Relaxed structures: TaNbN2

Shear strain was applied to TaNbN2 between [1-100] and [0001]. The strain is the decrease of the right angle between them, in hundredths of a radian. Indices refer to the conventional cell of the ordered crystal (P-62m). On the hexagonal axes of the simpler crystal in which Nb and Ta aren't told apart, [0001] is of the type <0001> and [1-100] is of the type <11-20>. Only the atoms relaxed in the strained cells.

TaNbN2 (P-62m), +1.5% shear strain between [1-100] and [0001], relaxed in PBE (VASP):
{"group": "C2", "cell": {"a": 8.867, "b": 5.119, "c": 5.783, "beta": 90.86}, "sites": [["N", "4c", 0, 0.3333, 0.2504], ["N", "4c", 0.1666, 0.8334, 0.2504], ["N", "4c", 0.1667, 0.8332, 0.7496], ["Nb", "2b", 0, 0, 0.5], ["Nb", "4c", "1/6", 0.5, 0], ["Ta", "2a", 0, 0, 0], ["Ta", "4c", "1/6", 0.5, 0.5]]}

TaNbN2 (P-62m), +3% shear strain between [1-100] and [0001], relaxed in PBE (VASP):
{"group": "C2", "cell": {"a": 8.868, "b": 5.119, "c": 5.783, "beta": 91.72}, "sites": [["N", "4c", 0, 0.3332, 0.2503], ["N", "4c", 0.1666, 0.8333, 0.2504], ["N", "4c", 0.1668, 0.833, 0.7496], ["Nb", "2b", 0, 0.0001, 0.5], ["Nb", "4c", 0.1667, 0.5002, 0], ["Ta", "2a", 0, 0.0002, 0], ["Ta", "4c", 0.1667, 0.5002, 0.5]]}

TaNbN2 (P-62m), +4.5% shear strain between [1-100] and [0001], relaxed in PBE (VASP):
{"group": "C2", "cell": {"a": 8.869, "b": 5.119, "c": 5.784, "beta": 92.58}, "sites": [["N", "4c", 0.0001, 0.333, 0.2503], ["N", "4c", 0.1665, 0.8332, 0.2504], ["N", "4c", 0.1668, 0.8328, 0.7496], ["Nb", "2b", 0, 0.0003, 0.5], ["Nb", "4c", 0.1667, 0.5003, 0], ["Ta", "2a", 0, 0.0004, 0], ["Ta", "4c", 0.1667, 0.5004, 0.5]]}
